Tetragonal ZnMoO4 from first principles

ZnMoO4 was built from CaMoO4 (I41/a) by replacing Ca by Zn.

How was it computed?
Our DFT code relaxed the cell in r2SCAN, with our DFT code's soft PAW datasets, plane waves to 500 eV, Gaussian smearing of 0.02 eV. That geometry also served for G0W0@HSE06 (VASP). A copy was also relaxed with PBEsol (our DFT code).

Computing times, on virtual CPUs of a shared Intel Xeon server
Method | k-points | One run
r2SCAN (our DFT code) | 6×6×6 | 84 s on 1 CPU
r2SCAN (VASP) | 6×6×6 | not given
PBEsol (our DFT code) | 6×6×6 | 52 s on 1 CPU
LAK (VASP) | 6×6×6 | not given
r2SCAN50 (VASP) | 3×3×3 | not given
G0W0@HSE06 (VASP) | 3×3×3 | not given
G0W0+BSE (VASP) | 5×5×5 | not given
One run is the wall time to compute the 12-atom cell from scratch, at fixed geometry with those k-points, plus any analysis of its bands, orbitals and charges, which differs between methods. The time of a method with +BSE in its name includes its semilocal bands and screening, but not the run whose gap it borrows.

The G0W0@HSE06 gap is rough, as its basis and k-mesh aren't fully converged.

Where are the atoms?
{"space_group": "I41/a (No. 88, origin choice 1)", "abc_angstrom": [4.789, 4.789, 11.761], "angles": [90, 90, 90], "sites": [["O", "16f", 0.2523, 0.2121, 0.1762], ["Zn", "4a", 0, 0, 0], ["Mo", "4b", 0, 0, 0.5]]}

What does the calculation predict?
Property | Method and value
Band gap (eV) | r2SCAN gives 2.09, G0W0@HSE06 gives 3.55, PBEsol gives 1.60
Formation energy (eV/atom) | r2SCAN gives −1.902, PBEsol gives −1.755
Volume per atom (Å³) | r2SCAN gives 11.24, PBEsol gives 11.05
Mean static permittivity | PBEsol gives 24.0

In r2SCAN the gap is indirect; the valence edge is mainly O p; the conduction edge is mainly Mo d. r2SCAN50 typically makes a semiconductor's gap 2.2 eV too wide. The hybrid r2SCAN50 in the program VASP disagrees on the band gap, giving 6.34 eV. The hybrid HSE06 in our DFT code has no result, as it relaxes the crystal to another structure. QSGW in the program VASP has no result, as its cycles of GW didn't settle. Excitons were added by the Bethe-Salpeter equation (G0W0+BSE, in VASP), on r2SCAN bands moved rigidly to the gap of G0W0@HSE06. In tests, such excitons' binding energies lay 10 to 90% above those of published calculations. The ions are held still. In a polar crystal their screening weakens the real binding, at times severalfold if it is well under 1 eV. The equation's k-mesh and limited bands can put its refractive index 5% off, or 10% near the absorption edge. Too narrow a borrowed gap puts the excitons too low by as much, and an index too high. In G0W0+BSE, the lowest direct exciton's binding energy is 0.58 eV and the mean refractive index at 589 nm is 2.28. The binding energy counts from the smallest direct gap, and that exciton is dark or weak.

What has been measured?
A sample of this composition has been made, with a cell that fits P2/c (Acta Cryst. E71, i6, 2015).

What is known of its stability?
At 0 K, r2SCAN finds it unstable, with imaginary vibration at the zone centre (down to 50i cm⁻¹).